Crystal record: SrV4O7 (C2/c)

The starting structure is that of CaGa4O7 (C2/c), with Ga replaced by V, and Ca replaced by Sr.

VASP relaxed the atoms and the lattice in PBE+U, with PBE PAW potentials (O, V_pv, Sr_sv), a 520 eV cutoff, Gaussian smearing of 0.05 eV, U = 3.25 eV on V d and 3×3×4 k-points along the computed cell's own vectors. r2SCAN was run once at that geometry, with no U, from the same starting spins. The spins are collinear and spin–orbit coupling is left out, so no moment has an orbital part. An atom's moment is the part within a sphere round it, so the atoms' moments needn't add up to the cell's. In a test, such moments on V to Ni lay typically 0.2 to 0.4 μB from measured ordered moments. In a test, a search of spin orders like the one below ended with antiparallel spins for three in four known antiferromagnets, and with parallel ones for seven in eight ferromagnets.

Computing times, on virtual CPUs of a shared Intel Xeon server
Method | k-points | Work | Runs | Total CPU time
PBE+U (VASP) | 3×3×4 | 1 cell of 24 atoms, relaxed | 5 | 4.2 h
r2SCAN (VASP) | 3×3×4 | 1 cell of 24 atoms, fixed geometry | 1 | 80 min
A total includes any relaxation, mostly from another method's geometry, and further runs for band edges, spin states, other properties or references, whose cells and meshes can differ.

The PBE+U formation energy is against the pure elements, each relaxed by the same method but with no U on V. It includes the fitted corrections of Wang et al. (2021) that the Materials Project uses: −0.687 eV for each O and −1.700 eV for each V. In a test on known compounds, such values lay typically 0.05 eV per atom from measured enthalpies, and over 0.18 in one case of ten. It doesn't show whether the crystal is stable against other compounds.

The crystal is monoclinic (C2/c). Its 24-atom cell in POSCAR format:
SrV4O7
1.0
7.1907 -4.9093 -0.2423
7.1907 4.9093 -0.2423
-1.7691 0 5.4587
O V Sr
14 8 2
Direct
0.9638 0.0362 0.75
0.0362 0.9638 0.25
0.8685 0.3661 0.1331
0.6339 0.1315 0.3669
0.1315 0.6339 0.8669
0.3661 0.8685 0.6331
0.3439 0.4277 0.4404
0.5723 0.6561 0.0596
0.6561 0.5723 0.5596
0.4277 0.3439 0.9404
0.2381 0.1363 0.0277
0.8637 0.7619 0.4723
0.7619 0.8637 0.9723
0.1363 0.2381 0.5277
0.7644 0.5817 0.3156
0.4183 0.2356 0.1844
0.0485 0.1646 0.16
0.8354 0.9515 0.34
0.9515 0.8354 0.84
0.1646 0.0485 0.66
0.5817 0.7644 0.8156
0.2356 0.4183 0.6844
0.3444 0.6556 0.25
0.6556 0.3444 0.75

Spin moments in μB, in the same order of atoms:
PBE+U: −0.01 −0.01 −0.04 −0.04 −0.04 −0.04 −0.01 −0.01 −0.01 −0.01 −0.04 −0.04 −0.04 −0.04 1.92 1.92 1.95 1.95 1.95 1.95 1.92 1.92 0.00 0.00
r2SCAN: 0.00 0.00 −0.05 −0.05 −0.05 −0.05 −0.01 −0.01 −0.01 −0.01 −0.04 −0.04 −0.04 −0.04 1.87 1.87 1.93 1.93 1.93 1.93 1.87 1.87 0.01 0.01

Net spin moment of the 24-atom cell: PBE+U gives 16.00 μB, r2SCAN gives 16.00 μB
Formation energy: PBE+U gives −2.561 eV/atom
Volume: PBE+U gives 15.88 Å³ per atom

In PBE+U the state given has parallel spins, and a gap at the computed k-points. Its spins started with sizes of 3 μB on V. The crystal was first relaxed from a start with parallel spins, and two other patterns of signs were then tried at that geometry. The first state is the one given. The nearest other had antiparallel spins that cancel, and lay 20 meV per atom of V above it. An order that wasn't tried may lie lower. The relaxation kept the symmetry of the atoms and their starting spins. Any distortions of under 0.02 Å were then averaged out.